Orthorhombic In4Al4N2AsP5 from first principles

This crystal was built from In2Al2NAs3 (Amm2; itself made from InAs by substitution) by replacing 83.3% of the As by P in an ordered pattern.

The geometry is from r2SCAN (VASP, 520 eV cutoff) under symmetry constraints. Values from PBEsol (VASP) and the machine-learned potential PET-MAD-S 1.6 follow a separate relaxation.

Computing times, on virtual CPUs of a shared Intel Xeon server
Method | k-points | One run
r2SCAN (VASP) | 5×5×5 | 6.4 min on 8 CPUs
PBEsol (VASP) | 5×5×5 | 4.8 min on 2 CPUs
mBEEF (VASP) | 5×5×5 | 7.4 min on 4 CPUs
PET-MAD-S 1.6 | n/a | under 1 s on 1 CPU
One run is the wall time to compute the 16-atom cell from scratch, at fixed geometry with those k-points, plus any analysis of its bands, orbitals and charges, which differs between methods.

The formation energy's elemental references include orthorhombic P.

The crystal is orthorhombic, Imm2 (No. 44), with a = 7.689 Å, b = 7.809 Å, c = 10.808 Å. Its sites are N 2a (0, 0, 0.4849), 2b (0, 1/2, 0.4847); Al 4c (0.209, 0, 0.3862), 4c (0.286, 0, 0.8882); P 8e (0.247, 0.250, 0.2657), 2a (0, 0, 0.9796); As 2b (1/2, 0, 0.4780); In 4d (0, 0.246, 0.1219), 4d (0, 0.250, 0.6087).

Method | Formation energy (eV/atom) | Volume per atom (Å³) | Bulk modulus (GPa)
r2SCAN | −0.456 | 20.28 | n/a
PBEsol | −0.315 | 20.11 | n/a
PET-MAD-S 1.6 | −0.444 | 20.37 | 82

It has no band gap in r2SCAN.

At 0 K, PET-MAD-S 1.6 finds no imaginary vibration at the zone centre. Its r2SCAN energy of mixing from In2Al2NAs3 and In2Al2NP3 in the Amm2 structure is +4 meV/atom.